Hexagonal NaZnP from first principles

NaZnP was built from NaSnP (P63mc) by replacing Sn by Zn.

How was it computed?
We optimised the atoms and lattice with plane-wave PBEsol in our DFT code, keeping the symmetry. We then ran the hybrid HSEsol (our DFT code) on the result. For comparison we relaxed it with the machine-learned potential PET-MAD-S 1.6.

Computing times, on virtual CPUs of a shared Intel Xeon (Granite Rapids) server
Method | k-points | One run
PBEsol (our DFT code) | 12×12×4 | 65 s on 1 CPU
HSEsol (our DFT code) | 7×7×2 | 3.2 min on 1 CPU
PET-MAD-S 1.6 | n/a | under 1 s on 1 CPU
One run is the wall time to compute the 6-atom cell from scratch, at fixed geometry with those k-points, plus any analysis of its bands, orbitals and charges, which differs between methods.

The cell's proportions changed by 27% as it relaxed. The formation energy's elemental references include orthorhombic P.

Where are the atoms?
The crystal is hexagonal (P63mc). Its primitive cell in JSON:
{"lattice_angstrom": [[4.0036, 0.0, 0.0], [-2.0018, 3.4672, 0.0], [0.0, 0.0, 9.4921]], "species": ["Na", "Na", "P", "P", "Zn", "Zn"], "fractional": [[0.3333, 0.6667, 0.2704], [0.6667, 0.3333, 0.7704], [0.3333, 0.6667, 0.5689], [0.6667, 0.3333, 0.0689], [0.0, 0.0, 0.0515], [0.0, 0.0, 0.5515]]}

What does the calculation predict?
Property | PBEsol | HSEsol | PET-MAD-S 1.6
Band gap (eV) | 0.63 | 1.33 | n/a
Formation energy (eV/atom) | −0.359 | n/a | −0.500
Volume per atom (Å³) | 21.96 | n/a | 21.87
Bulk modulus (GPa) | 42 | n/a | 41

In PBEsol the gap is direct; the valence edge is mainly P p; the conduction edge is mainly Na s and P s. Local-orbital BLYP in the program SIESTA disagrees on the volume per atom, giving 24.06 Å³.

What has been measured?
A sample of this composition has been made, with a cell that fits P4/nmm (quoted by Charifi et al., 2014).

What is known of its stability?
At 0 K, PBEsol finds no imaginary vibration at the zone centre.